Li6ZnGa2 (C2/m)

Li6ZnGa2 was modelled from Na6ZnSn2 (C2/m) by replacing Sn by Ga, then replacing Na by Li.

Method
The geometry is from PBEsol (GPAW, 500 eV cutoff) under symmetry constraints. Values from the machine-learned potential PET-OMat-S follow a separate relaxation.

Computing times, on virtual CPUs of a shared server
Method | k-points | One run
PBEsol (GPAW) | 7×7×3 | 72 s on 2 CPUs
r2SCAN+D3(BJ) (VASP) | 7×7×3 | not given
PET-OMat-S | n/a | under 1 s on 1 CPU
One run is the wall time to compute the 9-atom cell from scratch, at fixed geometry with those k-points, plus any analysis of its bands, orbitals and charges, which differs between methods.

The density of states is a broadened average over interpolated bands, and can be 20% or more from the value at the Fermi level itself.

Structure
The crystal is monoclinic (C2/m). Its primitive cell in extended XYZ format, in Å:
9
Lattice="0.9847 -3.8068 -2.2758 0.9847 -3.8068 2.2758 -9.1609 0.4891 0" pbc="T T T"
Li -1.528 -3.036 0
Li -4.919 -1.188 0
Li -7.673 -1.859 0
Li -2.273 -5.936 0
Li -5.664 -4.088 0
Li 0.482 -5.265 0
Zn 0 0 0
Ga -2.341 -0.528 0
Ga -4.85 -6.597 0

Properties
Property | Method and value
Formation energy (eV/atom) | PBEsol gives −0.159, PET-OMat-S gives −0.188
Volume per atom (Å³) | PBEsol gives 17.39, PET-OMat-S gives 17.66
Bulk modulus (GPa) | PET-OMat-S gives 26
Density of states within 0.4 eV of E_F (states/eV per atom) | PBEsol gives 0.37

It has no band gap in PBEsol.

Stability
At 0 K, PET-OMat-S finds no imaginary vibration in a supercell of 36 atoms.